Relaxed structures: NaSbO2

Films of NaSbO2 were cut with (001) or (110) faces. Each has the bulk's composition, and bare surfaces. Indices refer to the conventional cell of the ordered crystal (C2/c). The in-plane lattice was held at the bulk's, and all atoms relaxed.

NaSbO2 (C2/c), relaxed in LDA (CP2K):
{"group": "C2/c", "cell": {"a": 7.358, "b": 7.133, "c": 5.606, "beta": 128.56}, "sites": [["Na", "4e", 0, 0.3749, 0.75], ["O", "8f", 0.2042, 0.0658, 0.7466], ["Sb", "4e", 0, 0.1174, 0.25]]}

The (001) surface of NaSbO2 (C2/c), 8.7 Å film, relaxed in LDA (CP2K):
16
Lattice="5.1249 -0.0652 0 -0.0902 5.1245 0 0 0 19.6029" pbc="T T F"
Na 3.763 0.246 6.488
Sb 1.336 2.993 6.497
O 1.209 4.902 6.55
O 3.351 2.815 6.638
O 1.514 2.743 8.592
Na 1.057 0.345 8.714
O 3.874 0.816 8.704
Sb 3.564 2.777 8.775
Sb 3.523 0.24 10.828
O 3.213 2.201 10.899
Na 0.905 2.737 10.889
O 0.448 0.339 11.011
O 3.735 0.202 12.965
Sb 0.626 0.089 13.106
Na 3.324 2.771 13.115
O 0.663 3.304 13.053

The (110) surface of NaSbO2 (C2/c), 9.2 Å film, relaxed in r2SCAN (VASP):
16
Lattice="5.5433 -0.0257 0 -2.3261 4.7818 0 0 0 21.0567" pbc="T T F"
Na 1.5 3.716 6.877
O 2.709 1.591 7.062
Sb 0.912 0.583 7.646
O 0.02 2.336 7.862
O 4.632 0.042 8.819
Sb 3.672 1.773 8.793
O 1.887 0.571 9.349
Na 0.868 3.416 10.01
Na -1.84 4.719 11.046
O -0.533 2.782 11.708
O 2.266 3.286 12.237
Sb 3.226 1.554 12.264
O 1.335 1.017 13.195
Sb 0.442 2.77 13.411
O 4.189 1.737 13.995
Na 3.071 4.393 14.18

The (110) surface of NaSbO2 (C2/c), 9.2 Å film, relaxed in PBEsol (VASP):
16
Lattice="5.5741 0 0 -2.3172 4.7225 0 0 0 21.0567" pbc="T T F"
Na 1.539 3.723 6.858
O 2.76 1.558 7.044
Sb 0.955 0.57 7.673
O 0.043 2.335 7.827
O 4.692 0.06 8.846
Sb 3.726 1.803 8.783
O 1.927 0.63 9.393
Na 0.906 3.364 10.01
Na -1.846 4.684 11.047
O -0.55 2.695 11.664
O 2.26 3.265 12.211
Sb 3.226 1.522 12.274
O 1.334 0.99 13.23
Sb 0.423 2.755 13.383
O 4.192 1.767 14.013
Na 3.096 4.324 14.198
